Relaxed structures: LiBa3Ru2O9

One point defect at a time was put into LiBa3Ru2O9: O vacancy (6-fold site); Ba vacancy (site 2 of 2); O interstitial. The perfect cell has 30 atoms. Its lattice was held, and the atoms relaxed.

LiBa3Ru2O9 (P63/mmc), spin-polarized, not the ground state, relaxed in PBE:
{"group": "P6_3/mmc", "cell": {"a": 5.827, "c": 14.326}, "sites": [["Ba", "2b", 0, 0, 0.25], ["Ba", "4f", "1/3", "2/3", 0.5892], ["Li", "2a", 0, 0, 0], ["O", "6h", 0.0334, 0.5167, 0.25], ["O", "12k", 0.1742, 0.3484, 0.0859], ["Ru", "4f", "1/3", "2/3", 0.1526]]}

A neutral O vacancy (6-fold site) in LiBa3Ru2O9 (P63/mmc), 30-atom cell, spin-polarized, not the ground state, relaxed in PBE:
{"group": "Amm2", "cell": {"a": 14.326, "b": 5.827, "c": 10.093}, "sites": [["Ba", "2a", 0, 0, 0.9918], ["Ba", "2b", 0.5, 0, 0.0047], ["Ba", "4c", 0.1688, 0, 0.6671], ["Ba", "4c", 0.3463, 0, 0.3377], ["Li", "4c", 0.2604, 0, 0.0053], ["O", "2b", 0.5, 0, 0.5197], ["O", "4c", 0.1603, 0, 0.167], ["O", "4c", 0.33, 0, 0.8285], ["O", "4d", 0, 0.2371, 0.232], ["O", "4e", 0.5, 0.2278, 0.7484], ["O", "8f", 0.1446, 0.2258, 0.423], ["O", "8f", 0.3342, 0.2391, 0.5893], ["Ru", "4c", 0.09, 0, 0.3186], ["Ru", "4c", 0.4032, 0, 0.671]]}

A neutral Ba vacancy (site 2 of 2) in LiBa3Ru2O9 (P63/mmc), 30-atom cell, spin-polarized, not the ground state, relaxed in PBE (doubtful):
{"group": "P-6m2", "cell": {"a": 5.827, "c": 14.326}, "sites": [["Ba", "1a", 0, 0, 0], ["Ba", "2h", "1/3", "2/3", 0.3585], ["Ba", "2i", "2/3", "1/3", 0.1639], ["Li", "2g", 0, 0, 0.2672], ["O", "3j", 0.0382, 0.5191, 0], ["O", "3k", 0.5247, 0.0493, 0.5], ["O", "6n", 0.1744, 0.3487, 0.1636], ["O", "6n", 0.3571, 0.1786, 0.3334], ["Ru", "2h", "1/3", "2/3", 0.0995], ["Ru", "2i", "2/3", "1/3", 0.4015]]}

A neutral O interstitial in LiBa3Ru2O9 (P63/mmc), 30-atom cell, spin-polarized, not the ground state, relaxed in PBE (doubtful):
31
Lattice="5.8271 0 0 -2.9136 5.0464 0 0 0 14.3265" pbc="T T T"
Li 2.8 4.972 0.029
Ba 2.766 1.618 1.215
O 1.265 4.045 1.207
O -1.54 4.054 1.155
O -0.119 1.662 1.256
Ru -0.17 3.311 2.166
O -0.186 4.895 3.429
Ba 5.595 0 3.455
O 4.323 2.601 3.553
O 1.093 2.658 3.643
Ru -0.251 3.486 4.928
Ba 2.685 1.732 5.711
O -1.642 4.424 5.653
O 1.078 4.422 5.874
O -0.227 1.999 6.037
Li 5.516 0.275 7.003
O 2.843 3.527 7.545
O 1.722 1.03 8.403
Ba 0.107 3.347 8.484
O 4.434 0.858 8.637
O 3.196 3.345 8.875
Ru 3.01 1.535 9.64
O 1.532 2.343 10.823
O -0.058 4.991 10.816
O 4.309 2.364 10.965
Ba 2.911 5.035 10.962
Ru 2.862 1.585 12.136
O 1.463 0.795 13.142
O 2.82 3.166 13.135
Ba -0.058 3.278 13.116
O 4.19 0.754 13.181
